Relaxed structures: ZnO

The outermost plane of Zn on both faces of a (10-10) film of ZnO was replaced by Mg or Mn. The film has 16 atoms in its cell. They relaxed, at the in-plane lattice that an earlier step gave it.

A (10-10) film of ZnO, about 11 Å thick, with Mn for the outermost Zn, spin-polarized, relaxed in PBE (VASP):
16
Lattice="3.2806 0 0 0 5.2941 0 0 0 22.4609" pbc="T T F"
O 1.64 3.262 6.455
Mn 1.64 5.147 6.637
Zn 0 2.676 7.345
O 0 0.676 7.439
O 0 3.32 9.295
Zn 0 0.024 9.385
Zn 1.64 2.692 10.244
O 1.64 0.68 10.301
Zn 1.64 0.045 12.217
O 1.64 3.327 12.16
Zn 0 2.672 13.076
O 0 0.673 13.166
O 0 3.323 15.022
Zn 0 0.029 15.116
Mn 1.64 2.5 15.824
O 1.64 0.615 16.006
